Relaxed structures: Sb2Te3

Shear strain was applied to Sb2Te3 between [1-100] and [11-20]. The strain is the decrease of the right angle between them, in hundredths of a radian. Only the atoms relaxed in the strained cells.

Sb2Te3 (R-3m), relaxed in LDA (VASP):
{"group": "R-3m", "cell": {"a": 4.258, "c": 29.506}, "sites": [["Sb", "6c", 0, 0, 0.3992], ["Te", "3a", 0, 0, 0], ["Te", "6c", 0, 0, 0.2096]]}

Sb2Te3 (R-3m), relaxed in vdW-DF2 (VASP):
{"group": "R-3m", "cell": {"a": 4.517, "c": 32.176}, "sites": [["Sb", "6c", 0, 0, 0.3981], ["Te", "3a", 0, 0, 0], ["Te", "6c", 0, 0, 0.2149]]}

Sb2Te3 (R-3m), +1.2% shear strain between [1-100] and [11-20], relaxed in r2SCAN+D3(BJ) (our DFT code):
{"group": "P-1", "cell": {"a": 4.258, "b": 4.28, "c": 10.608, "alpha": 78.44, "beta": 78.46, "gamma": 60.52}, "sites": [["Sb", "2i", 0.3971, 0.3997, 0.8086], ["Te", "1a", 0, 0, 0], ["Te", "2i", 0.2147, 0.2109, 0.3557]]}

Sb2Te3 (R-3m), +1.2% shear strain between [1-100] and [11-20], relaxed in rVV10 (our DFT code):
{"group": "P-1", "cell": {"a": 4.37, "b": 4.393, "c": 10.519, "alpha": 78.03, "beta": 78.05, "gamma": 60.52}, "sites": [["Sb", "2i", 0.3991, 0.4007, 0.8027], ["Te", "1a", 0, 0, 0], ["Te", "2i", 0.2115, 0.2087, 0.3655]]}

Sb2Te3 (R-3m), +1.2% shear strain between [1-100] and [11-20], relaxed in LDA (VASP):
{"group": "P-1", "cell": {"a": 4.236, "b": 4.258, "c": 10.135, "alpha": 77.96, "beta": 77.98, "gamma": 60.52}, "sites": [["Sb", "2i", 0.3989, 0.4008, 0.8024], ["Te", "1a", 0, 0, 0], ["Te", "2i", 0.2098, 0.207, 0.3711]]}

Sb2Te3 (R-3m), +1.2% shear strain between [1-100] and [11-20], relaxed in vdW-DF2 (VASP):
{"group": "P-1", "cell": {"a": 4.494, "b": 4.517, "c": 11.03, "alpha": 78.27, "beta": 78.29, "gamma": 60.52}, "sites": [["Sb", "2i", 0.398, 0.4002, 0.8057], ["Te", "1a", 0, 0, 0], ["Te", "2i", 0.2149, 0.2115, 0.3555]]}

Sb2Te3 (R-3m), +1.2% shear strain between [1-100] and [11-20], relaxed in HSE06+D3(BJ) (our DFT code):
{"group": "P-1", "cell": {"a": 4.186, "b": 4.208, "c": 10.209, "alpha": 78.19, "beta": 78.21, "gamma": 60.52}, "sites": [["Sb", "2i", 0.3985, 0.4007, 0.8042], ["Te", "1a", 0, 0, 0], ["Te", "2i", 0.2112, 0.2078, 0.3659]]}

Sb2Te3 (R-3m), +2.4% shear strain between [1-100] and [11-20], relaxed in r2SCAN+D3(BJ) (our DFT code):
{"group": "P-1", "cell": {"a": 4.236, "b": 4.28, "c": 10.605, "alpha": 78.52, "beta": 78.56, "gamma": 61.03}, "sites": [["Sb", "2i", 0.397, 0.4022, 0.8087], ["Te", "1a", 0, 0, 0], ["Te", "2i", 0.2147, 0.2071, 0.3556]]}

Sb2Te3 (R-3m), +2.4% shear strain between [1-100] and [11-20], relaxed in rVV10 (our DFT code):
{"group": "P-1", "cell": {"a": 4.348, "b": 4.393, "c": 10.516, "alpha": 78.11, "beta": 78.16, "gamma": 61.03}, "sites": [["Sb", "2i", 0.399, 0.4024, 0.8027], ["Te", "1a", 0, 0, 0], ["Te", "2i", 0.2115, 0.2058, 0.3655]]}

Sb2Te3 (R-3m), +2.4% shear strain between [1-100] and [11-20], relaxed in LDA (VASP):
{"group": "P-1", "cell": {"a": 4.214, "b": 4.259, "c": 10.132, "alpha": 78.04, "beta": 78.08, "gamma": 61.03}, "sites": [["Sb", "2i", 0.3989, 0.4023, 0.8024], ["Te", "1a", 0, 0, 0], ["Te", "2i", 0.2097, 0.2043, 0.371]]}

Sb2Te3 (R-3m), +2.4% shear strain between [1-100] and [11-20], relaxed in vdW-DF2 (VASP):
{"group": "P-1", "cell": {"a": 4.47, "b": 4.518, "c": 11.027, "alpha": 78.35, "beta": 78.39, "gamma": 61.03}, "sites": [["Sb", "2i", 0.3979, 0.4026, 0.8058], ["Te", "1a", 0, 0, 0], ["Te", "2i", 0.2149, 0.2082, 0.3554]]}

Sb2Te3 (R-3m), +2.4% shear strain between [1-100] and [11-20], relaxed in HSE06+D3(BJ) (our DFT code):
{"group": "P-1", "cell": {"a": 4.164, "b": 4.208, "c": 10.206, "alpha": 78.27, "beta": 78.31, "gamma": 61.03}, "sites": [["Sb", "2i", 0.3987, 0.4025, 0.8039], ["Te", "1a", 0, 0, 0], ["Te", "2i", 0.2115, 0.204, 0.3664]]}

Sb2Te3 (R-3m), +3.6% shear strain between [1-100] and [11-20], relaxed in r2SCAN+D3(BJ) (our DFT code):
{"group": "P-1", "cell": {"a": 4.213, "b": 4.281, "c": 10.602, "alpha": 78.6, "beta": 78.66, "gamma": 61.56}, "sites": [["Sb", "2i", 0.3968, 0.4048, 0.8088], ["Te", "1a", 0, 0, 0], ["Te", "2i", 0.2147, 0.2033, 0.3556]]}

Sb2Te3 (R-3m), +3.6% shear strain between [1-100] and [11-20], relaxed in rVV10 (our DFT code):
{"group": "P-1", "cell": {"a": 4.325, "b": 4.394, "c": 10.513, "alpha": 78.19, "beta": 78.26, "gamma": 61.56}, "sites": [["Sb", "2i", 0.3988, 0.4041, 0.8028], ["Te", "1a", 0, 0, 0], ["Te", "2i", 0.2114, 0.203, 0.3654]]}

Sb2Te3 (R-3m), +3.6% shear strain between [1-100] and [11-20], relaxed in LDA (VASP):
{"group": "P-1", "cell": {"a": 4.192, "b": 4.259, "c": 10.129, "alpha": 78.12, "beta": 78.19, "gamma": 61.56}, "sites": [["Sb", "2i", 0.3989, 0.4039, 0.8024], ["Te", "1a", 0, 0, 0], ["Te", "2i", 0.2096, 0.2015, 0.3709]]}

Sb2Te3 (R-3m), +3.6% shear strain between [1-100] and [11-20], relaxed in vdW-DF2 (VASP):
{"group": "P-1", "cell": {"a": 4.447, "b": 4.518, "c": 11.024, "alpha": 78.42, "beta": 78.49, "gamma": 61.56}, "sites": [["Sb", "2i", 0.3976, 0.4048, 0.8058], ["Te", "1a", 0, 0, 0], ["Te", "2i", 0.2149, 0.2049, 0.3554]]}

Sb2Te3 (R-3m), +3.6% shear strain between [1-100] and [11-20], relaxed in r2SCAN+D4 (VASP):
{"group": "P-1", "cell": {"a": 4.221, "b": 4.288, "c": 10.66, "alpha": 78.64, "beta": 78.71, "gamma": 61.56}, "sites": [["Sb", "2i", 0.3966, 0.4046, 0.8097], ["Te", "1a", 0, 0, 0], ["Te", "2i", 0.2151, 0.2036, 0.3539]]}

Sb2Te3 (R-3m), +3.6% shear strain between [1-100] and [11-20], relaxed in HSE06+D3(BJ) (our DFT code):
{"group": "P-1", "cell": {"a": 4.142, "b": 4.209, "c": 10.203, "alpha": 78.35, "beta": 78.42, "gamma": 61.56}, "sites": [["Sb", "2i", 0.3983, 0.4049, 0.8038], ["Te", "1a", 0, 0, 0], ["Te", "2i", 0.2109, 0.2017, 0.3667]]}
